Relaxed structures: MoSeTe

In MoSeTe, every Mo atom was replaced by Ti or W. Each began in the structure of MoSeTe, and the atoms and the lattice relaxed within its symmetry.

TiSeTe (P-6m2), relaxed in rev-vdW-DF2 (VASP):
{"group": "P-6m2", "cell": {"a": 3.581, "c": 13.174}, "sites": [["Se", "2g", 0, 0, 0.1203], ["Te", "2i", "2/3", "1/3", 0.3606], ["Ti", "1b", 0, 0, 0.5], ["Ti", "1e", "2/3", "1/3", 0]]}

TiSeTe (P-6m2), held on the lattice of MoSeTe, relaxed in rev-vdW-DF2 (VASP):
{"group": "P-6m2", "cell": {"a": 3.415, "c": 13.541}, "sites": [["Se", "2g", 0, 0, 0.1203], ["Te", "2i", "2/3", "1/3", 0.3576], ["Ti", "1b", 0, 0, 0.5], ["Ti", "1e", "2/3", "1/3", 0]]}
